Relaxed structures: ZrGa2Ge

In ZrGa2Ge, every Ga atom was replaced by Al, Si or Zn. Each began in the structure of ZrGa2Ge, and the atoms and the lattice relaxed within its symmetry.

ZrGa2Ge (I4/mmm), relaxed in PBEsol (our DFT code):
{"group": "I4/mmm", "cell": {"a": 3.849, "c": 9.151}, "sites": [["Ga", "4d", 0, 0.5, 0.25], ["Ge", "2b", 0, 0, 0.5], ["Zr", "2a", 0, 0, 0]]}

ZrGa2Ge (I4/mmm), relaxed in rev-vdW-DF2 (VASP):
{"group": "I4/mmm", "cell": {"a": 3.886, "c": 9.281}, "sites": [["Ga", "4d", 0, 0.5, 0.25], ["Ge", "2b", 0, 0, 0.5], ["Zr", "2a", 0, 0, 0]]}

ZrGa2Ge (I4/mmm), relaxed in MS-PBEl (VASP):
{"group": "I4/mmm", "cell": {"a": 3.873, "c": 9.192}, "sites": [["Ga", "4d", 0, 0.5, 0.25], ["Ge", "2b", 0, 0, 0.5], ["Zr", "2a", 0, 0, 0]]}

ZrGa2Ge (I4/mmm), relaxed in r2SCAN+rVV10 (VASP):
{"group": "I4/mmm", "cell": {"a": 3.857, "c": 9.216}, "sites": [["Ga", "4d", 0, 0.5, 0.25], ["Ge", "2b", 0, 0, 0.5], ["Zr", "2a", 0, 0, 0]]}

ZrGa2Ge (I4/mmm), relaxed in LDA (SIESTA):
{"group": "I4/mmm", "cell": {"a": 3.825, "c": 9.098}, "sites": [["Ga", "4d", 0, 0.5, 0.25], ["Ge", "2b", 0, 0, 0.5], ["Zr", "2a", 0, 0, 0]]}

ZrAl2Ge (I4/mmm), relaxed in rev-vdW-DF2 (VASP):
{"group": "I4/mmm", "cell": {"a": 3.898, "c": 9.196}, "sites": [["Al", "4d", 0, 0.5, 0.25], ["Ge", "2b", 0, 0, 0.5], ["Zr", "2a", 0, 0, 0]]}

ZrAl2Ge (I4/mmm), relaxed in MS-PBEl (VASP):
{"group": "I4/mmm", "cell": {"a": 3.89, "c": 9.195}, "sites": [["Al", "4d", 0, 0.5, 0.25], ["Ge", "2b", 0, 0, 0.5], ["Zr", "2a", 0, 0, 0]]}

ZrAl2Ge (I4/mmm), relaxed in r2SCAN+rVV10 (VASP):
{"group": "I4/mmm", "cell": {"a": 3.878, "c": 9.128}, "sites": [["Al", "4d", 0, 0.5, 0.25], ["Ge", "2b", 0, 0, 0.5], ["Zr", "2a", 0, 0, 0]]}

ZrSi2Ge (I4/mmm), unstable to distortion according to a learned potential, relaxed in PBEsol (our DFT code):
{"group": "I4/mmm", "cell": {"a": 3.817, "c": 8.932}, "sites": [["Ge", "2b", 0, 0, 0.5], ["Si", "4d", 0, 0.5, 0.25], ["Zr", "2a", 0, 0, 0]]}

ZrSi2Ge (I4/mmm), unstable to distortion according to a learned potential, relaxed in rev-vdW-DF2 (VASP):
{"group": "I4/mmm", "cell": {"a": 3.853, "c": 9.089}, "sites": [["Ge", "2b", 0, 0, 0.5], ["Si", "4d", 0, 0.5, 0.25], ["Zr", "2a", 0, 0, 0]]}

ZrSi2Ge (I4/mmm), unstable to distortion according to a learned potential, relaxed in MS-PBEl (VASP):
{"group": "I4/mmm", "cell": {"a": 3.828, "c": 9.008}, "sites": [["Ge", "2b", 0, 0, 0.5], ["Si", "4d", 0, 0.5, 0.25], ["Zr", "2a", 0, 0, 0]]}

ZrSi2Ge (I4/mmm), unstable to distortion according to a learned potential, relaxed in r2SCAN+rVV10 (VASP):
{"group": "I4/mmm", "cell": {"a": 3.815, "c": 9.089}, "sites": [["Ge", "2b", 0, 0, 0.5], ["Si", "4d", 0, 0.5, 0.25], ["Zr", "2a", 0, 0, 0]]}

ZrSi2Ge (I4/mmm), unstable to distortion according to a learned potential, relaxed in LDA (SIESTA):
{"group": "I4/mmm", "cell": {"a": 3.801, "c": 8.916}, "sites": [["Ge", "2b", 0, 0, 0.5], ["Si", "4d", 0, 0.5, 0.25], ["Zr", "2a", 0, 0, 0]]}

ZrZn2Ge (I4/mmm), relaxed in r2SCAN (our DFT code):
{"group": "I4/mmm", "cell": {"a": 3.792, "c": 9.6}, "sites": [["Ge", "2b", 0, 0, 0.5], ["Zn", "4d", 0, 0.5, 0.25], ["Zr", "2a", 0, 0, 0]]}

ZrZn2Ge (I4/mmm), relaxed in PBEsol (our DFT code):
{"group": "I4/mmm", "cell": {"a": 3.782, "c": 9.363}, "sites": [["Ge", "2b", 0, 0, 0.5], ["Zn", "4d", 0, 0.5, 0.25], ["Zr", "2a", 0, 0, 0]]}

ZrZn2Ge (I4/mmm), relaxed in rev-vdW-DF2 (VASP):
{"group": "I4/mmm", "cell": {"a": 3.813, "c": 9.549}, "sites": [["Ge", "2b", 0, 0, 0.5], ["Zn", "4d", 0, 0.5, 0.25], ["Zr", "2a", 0, 0, 0]]}

ZrZn2Ge (I4/mmm), relaxed in MS-PBEl (VASP):
{"group": "I4/mmm", "cell": {"a": 3.808, "c": 9.471}, "sites": [["Ge", "2b", 0, 0, 0.5], ["Zn", "4d", 0, 0.5, 0.25], ["Zr", "2a", 0, 0, 0]]}

ZrZn2Ge (I4/mmm), relaxed in r2SCAN+rVV10 (VASP):
{"group": "I4/mmm", "cell": {"a": 3.786, "c": 9.531}, "sites": [["Ge", "2b", 0, 0, 0.5], ["Zn", "4d", 0, 0.5, 0.25], ["Zr", "2a", 0, 0, 0]]}

ZrZn2Ge (I4/mmm), relaxed in LDA (SIESTA):
{"group": "I4/mmm", "cell": {"a": 3.755, "c": 9.11}, "sites": [["Ge", "2b", 0, 0, 0.5], ["Zn", "4d", 0, 0.5, 0.25], ["Zr", "2a", 0, 0, 0]]}

ZrSi2Ge (I4/mmm), held on the lattice of ZrGa2Ge, relaxed in r2SCAN (our DFT code):
{"group": "I4/mmm", "cell": {"a": 3.867, "c": 9.273}, "sites": [["Ge", "2b", 0, 0, 0.5], ["Si", "4d", 0, 0.5, 0.25], ["Zr", "2a", 0, 0, 0]]}

ZrSi2Ge (I4/mmm), held on the lattice of ZrGa2Ge, relaxed in PBEsol (our DFT code):
{"group": "I4/mmm", "cell": {"a": 3.849, "c": 9.151}, "sites": [["Ge", "2b", 0, 0, 0.5], ["Si", "4d", 0, 0.5, 0.25], ["Zr", "2a", 0, 0, 0]]}

ZrSi2Ge (I4/mmm), held on the lattice of ZrGa2Ge, relaxed in rev-vdW-DF2 (VASP):
{"group": "I4/mmm", "cell": {"a": 3.886, "c": 9.28}, "sites": [["Ge", "2b", 0, 0, 0.5], ["Si", "4d", 0, 0.5, 0.25], ["Zr", "2a", 0, 0, 0]]}

ZrSi2Ge (I4/mmm), held on the lattice of ZrGa2Ge, relaxed in MS-PBEl (VASP):
{"group": "I4/mmm", "cell": {"a": 3.873, "c": 9.192}, "sites": [["Ge", "2b", 0, 0, 0.5], ["Si", "4d", 0, 0.5, 0.25], ["Zr", "2a", 0, 0, 0]]}

ZrSi2Ge (I4/mmm), held on the lattice of ZrGa2Ge, relaxed in r2SCAN+rVV10 (VASP):
{"group": "I4/mmm", "cell": {"a": 3.857, "c": 9.215}, "sites": [["Ge", "2b", 0, 0, 0.5], ["Si", "4d", 0, 0.5, 0.25], ["Zr", "2a", 0, 0, 0]]}

ZrSi2Ge (I4/mmm), held on the lattice of ZrGa2Ge, relaxed in LDA (SIESTA):
{"group": "I4/mmm", "cell": {"a": 3.825, "c": 9.098}, "sites": [["Ge", "2b", 0, 0, 0.5], ["Si", "4d", 0, 0.5, 0.25], ["Zr", "2a", 0, 0, 0]]}
